Relaxed structures: SbNb2VO10

In SbNb2VO10, every V atom was replaced by P, As or Bi. Each began in the structure of SbNb2VO10, and the atoms and the lattice relaxed within its symmetry.

SbNb2PO10 (Pm), unstable to distortion according to a learned potential, relaxed in PBE (VASP):
{"group": "Pm", "cell": {"a": 4.991, "b": 3.446, "c": 12.007, "beta": 93.05}, "sites": [["Nb", "1a", 0.1028, 0, 0.609], ["Nb", "1a", 0.7855, 0, 0.3826], ["O", "1a", 0.0627, 0, 0.7668], ["O", "1a", 0.1367, 0, 0.4311], ["O", "1a", 0.4162, 0, 0.069], ["O", "1a", 0.7509, 0, 0.5592], ["O", "1a", 0.8338, 0, 0.2241], ["O", "1a", 0.8876, 0, 0.9767], ["O", "1b", 0.2666, 0.5, 0.6076], ["O", "1b", 0.3991, 0.5, 0.8834], ["O", "1b", 0.6202, 0.5, 0.3816], ["O", "1b", 0.7643, 0.5, 0.0971], ["P", "1a", 0.7365, 0, 0.0952], ["Sb", "1a", 0.2374, 0, 0.9167]]}

SbNb2AsO10 (Pm), unstable to distortion according to a learned potential, relaxed in PBE (VASP):
{"group": "Pm", "cell": {"a": 3.907, "b": 3.783, "c": 12.794, "beta": 91.14}, "sites": [["As", "1a", 0.7603, 0, 0.106], ["Nb", "1a", 0.2104, 0, 0.6081], ["Nb", "1a", 0.745, 0, 0.3934], ["O", "1a", 0.1918, 0, 0.754], ["O", "1a", 0.2161, 0, 0.4315], ["O", "1a", 0.2799, 0, 0.0712], ["O", "1a", 0.7355, 0, 0.5639], ["O", "1a", 0.7658, 0, 0.2426], ["O", "1a", 0.7697, 0, 0.9498], ["O", "1b", 0.2734, 0.5, 0.5986], ["O", "1b", 0.3099, 0.5, 0.8904], ["O", "1b", 0.6763, 0.5, 0.3928], ["O", "1b", 0.806, 0.5, 0.0904], ["Sb", "1a", 0.2599, 0, 0.9073]]}

SbNb2BiO10 (Pm), unstable to distortion according to a learned potential, relaxed in PBE (VASP):
{"group": "Pm", "cell": {"a": 3.899, "b": 3.889, "c": 13.406, "beta": 95.78}, "sites": [["Bi", "1a", 0.8573, 0, 0.1182], ["Nb", "1a", 0.2021, 0, 0.6019], ["Nb", "1a", 0.6277, 0, 0.393], ["O", "1a", 0.1455, 0, 0.4304], ["O", "1a", 0.2501, 0, 0.7413], ["O", "1a", 0.3548, 0, 0.045], ["O", "1a", 0.5905, 0, 0.2538], ["O", "1a", 0.692, 0, 0.566], ["O", "1a", 0.8173, 0, 0.925], ["O", "1b", 0.0079, 0.5, 0.1518], ["O", "1b", 0.2024, 0.5, 0.5909], ["O", "1b", 0.3091, 0.5, 0.8878], ["O", "1b", 0.6389, 0.5, 0.4054], ["Sb", "1a", 0.3043, 0, 0.8893]]}

SbNb2AsO10 (Pm), held on the lattice of SbNb2VO10, relaxed in r2SCAN (VASP):
{"group": "Pm", "cell": {"a": 3.82, "b": 3.756, "c": 12.842, "beta": 92.88}, "sites": [["As", "1a", 0.7722, 0, 0.1045], ["Nb", "1a", 0.2482, 0, 0.6093], ["Nb", "1a", 0.7609, 0, 0.3886], ["O", "1a", 0.2244, 0, 0.7553], ["O", "1a", 0.2384, 0, 0.4328], ["O", "1a", 0.2558, 0, 0.07], ["O", "1a", 0.7372, 0, 0.9508], ["O", "1a", 0.7682, 0, 0.5606], ["O", "1a", 0.7977, 0, 0.2389], ["O", "1b", 0.2149, 0.5, 0.8975], ["O", "1b", 0.32, 0.5, 0.6029], ["O", "1b", 0.6836, 0.5, 0.386], ["O", "1b", 0.7467, 0.5, 0.0957], ["Sb", "1a", 0.2319, 0, 0.9072]]}

SbNb2AsO10 (Pm), held on the lattice of SbNb2VO10, relaxed in PBE (VASP):
{"group": "Pm", "cell": {"a": 3.861, "b": 3.785, "c": 12.971, "beta": 92.54}, "sites": [["As", "1a", 0.7668, 0, 0.1066], ["Nb", "1a", 0.2636, 0, 0.6085], ["Nb", "1a", 0.7792, 0, 0.391], ["O", "1a", 0.2408, 0, 0.0695], ["O", "1a", 0.2488, 0, 0.7528], ["O", "1a", 0.2555, 0, 0.4321], ["O", "1a", 0.7258, 0, 0.9491], ["O", "1a", 0.783, 0, 0.5619], ["O", "1a", 0.8018, 0, 0.2422], ["O", "1b", 0.1738, 0.5, 0.8917], ["O", "1b", 0.3255, 0.5, 0.5997], ["O", "1b", 0.7009, 0.5, 0.0999], ["O", "1b", 0.7094, 0.5, 0.3901], ["Sb", "1a", 0.2252, 0, 0.9051]]}
